Crystal record: Sr2ZrTiO6 (Pmna)

Sr2ZrTiO6 was built from SrHfO3 (Imma) by replacing 50% of the Hf by Zr in an ordered pattern, then rearranging the Zr and Hf atoms into a pattern of space group Pmna, then replacing Hf by Ti.

The geometry is from PBE (Quantum ESPRESSO, 80 Ry cutoff) under symmetry constraints. Values from the machine-learned potential SevenNet-l3i5 follow a separate relaxation.

Computing times, on virtual CPUs of a shared server
Method | k-points | One run
PBE (Quantum ESPRESSO) | 5×5×4 | 4.4 min on 16 CPUs
revTPSS (VASP) | 5×5×4 | not given
SevenNet-l3i5 | n/a | 1.5 s on 1 CPU
One run is the wall time to compute the 20-atom cell from scratch, at fixed geometry with those k-points, plus any analysis of its bands, orbitals and charges, which differs between methods.

A machine-learned potential finds that this structure, once disturbed, distorts and gains at least 7 meV per atom.

data_Sr2ZrTiO6
_symmetry_space_group_name_H-M 'Pmna'
_symmetry_Int_Tables_number 53
_cell_length_a 5.73
_cell_length_b 8.032
_cell_length_c 5.744
_cell_angle_alpha 90
_cell_angle_beta 90
_cell_angle_gamma 90
loop_
_atom_site_label
_atom_site_fract_x
_atom_site_fract_y
_atom_site_fract_z
O1 0.25 0.0293 0.25
O2 0.25 0.4557 0.25
O3 0 0.2382 0.5647
Sr1 0 0.2351 0.0071
Zr1 0 0.5 0.5
Ti1 0 0 0.5

Sr has 5 O at 2.54 to 2.67 Å; Zr has 6 O at 2.06 to 2.14 Å; Ti has 6 O at 1.95 to 2.04 Å.

Method | Band gap (eV) | Formation energy (eV/atom) | Volume per atom (Å³)
PBE | 2.12 | −3.175 | 13.22
SevenNet-l3i5 | n/a | −3.168 | 13.38

In PBE the gap is nearly direct; the valence edge is mainly O p; the conduction edge is mainly Ti d.

A sample of this composition has been made, with a cell that fits Pm-3m (Rendón-Angeles et al., 2026).

At 0 K, SevenNet-l3i5 finds it unstable, with imaginary vibration at the zone centre (down to 229i cm⁻¹).